Relaxed structures: ZrSnTe4

In a sheet of ZrSnTe4, a fraction x of the Zr atoms was replaced by Hf. Every composition used one cell of 24 atoms with 4 of these sites, and the atoms and the in-plane lattice relaxed.

A sheet of ZrSnTe4, relaxed in LDA:
24
Lattice="7.7411 7.0696 0 -7.7411 7.0696 0 0 0 16.5" pbc="T T F"
Te 0 2.414 6.474
Te -5.806 5.792 6.483
Te -1.935 5.792 6.483
Te 1.935 5.792 6.483
Te 5.806 5.792 6.483
Te -3.871 9.483 6.474
Te 0 9.483 6.474
Te 3.871 9.483 6.474
Sn 0 0 8.25
Zr -1.935 3.535 8.25
Zr 1.935 3.535 8.25
Sn -3.871 7.07 8.25
Sn 0 7.07 8.25
Sn 3.871 7.07 8.25
Zr -1.935 10.604 8.25
Zr 1.935 10.604 8.25
Te -3.871 4.656 10.026
Te 0 4.656 10.026
Te 3.871 4.656 10.026
Te -5.806 8.347 10.017
Te -1.935 8.347 10.017
Te 1.935 8.347 10.017
Te 5.806 8.347 10.017
Te 0 11.726 10.026

A sheet of HfZr3Sn4Te16, relaxed in LDA:
24
Lattice="7.7417 7.0656 0 -7.7417 7.0656 0 0 0 16.5522" pbc="T T F"
Te -0.002 2.408 6.503
Te -5.806 5.774 6.528
Te -1.945 5.788 6.509
Te 1.935 5.783 6.501
Te 5.816 5.788 6.509
Te -3.869 9.474 6.503
Te 0.017 9.49 6.507
Te 3.854 9.49 6.507
Sn -0.001 0.003 8.288
Zr -1.935 3.533 8.276
Zr 1.935 3.533 8.276
Sn -3.87 7.069 8.288
Sn -0.001 7.063 8.264
Sn 3.872 7.063 8.264
Zr -1.936 10.598 8.276
Hf 1.935 10.598 8.276
Te -3.888 4.641 10.045
Te -0.002 4.657 10.049
Te 3.873 4.657 10.049
Te -1.926 8.343 10.043
Te 5.797 8.343 10.043
Te 1.935 8.357 10.024
Te 0.017 11.707 10.045
Te -5.806 8.348 10.051

A sheet of HfZrSn2Te8, relaxed in LDA:
24
Lattice="7.7399 7.0643 0 -7.7399 7.0643 0 0 0 16.5507" pbc="T T F"
Te -0.015 2.419 6.509
Te -5.805 5.786 6.508
Te -1.935 5.767 6.519
Te 1.935 5.786 6.508
Te 5.805 5.767 6.519
Te -3.855 9.484 6.509
Te -0.015 9.484 6.509
Te 3.885 9.484 6.509
Hf -1.935 3.532 8.275
Zr 1.935 3.532 8.275
Sn -7.738 7.064 8.275
Sn -3.872 7.064 8.275
Sn 0.002 7.064 8.275
Sn 3.868 7.064 8.275
Hf -1.935 10.596 8.275
Zr 1.935 10.596 8.275
Te -3.855 4.645 10.041
Te -0.015 4.645 10.041
Te 3.885 4.645 10.041
Te -5.805 8.343 10.042
Te 1.935 8.343 10.042
Te -1.935 8.362 10.031
Te 5.805 8.362 10.031
Te -0.015 11.709 10.041

A sheet of Hf3ZrSn4Te16, relaxed in LDA:
24
Lattice="7.7377 7.0631 0 -7.7377 7.0631 0 0 0 16.5492" pbc="T T F"
Te 0.017 2.414 6.512
Te -5.813 5.765 6.518
Te -1.934 5.779 6.5
Te 1.944 5.765 6.518
Te 5.803 5.77 6.526
Te -3.867 9.493 6.516
Te -0.002 9.493 6.516
Te 3.852 9.477 6.512
Sn -0.001 0.003 8.286
Zr -1.934 3.532 8.275
Hf 1.934 3.532 8.275
Sn -3.868 7.06 8.263
Sn -0.001 7.06 8.263
Sn 3.87 7.066 8.286
Hf -1.934 10.595 8.275
Hf 1.935 10.595 8.275
Te -3.886 4.649 10.037
Te 0.017 4.649 10.037
Te 3.871 4.633 10.034
Te 5.803 8.347 10.05
Te -5.793 8.361 10.031
Te -1.934 8.356 10.023
Te 1.925 8.361 10.031
Te -0.002 11.696 10.034

A sheet of HfSnTe4, relaxed in LDA:
24
Lattice="7.734 7.0632 0 -7.734 7.0632 0 0 0 16.5477" pbc="T T F"
Te 0 2.425 6.518
Te -5.8 5.764 6.518
Te -1.933 5.764 6.518
Te 1.933 5.764 6.518
Te 5.8 5.764 6.518
Te -3.867 9.488 6.518
Te 0 9.488 6.518
Te 3.867 9.488 6.518
Sn 0 0 8.274
Hf -1.933 3.532 8.274
Hf 1.933 3.532 8.274
Sn -3.867 7.063 8.274
Sn 0 7.063 8.274
Sn 3.867 7.063 8.274
Hf -1.933 10.595 8.274
Hf 1.933 10.595 8.274
Te -3.867 4.638 10.03
Te 0 4.638 10.03
Te 3.867 4.638 10.03
Te -5.8 8.362 10.03
Te -1.933 8.362 10.03
Te 1.933 8.362 10.03
Te 5.8 8.362 10.03
Te 0 11.702 10.03
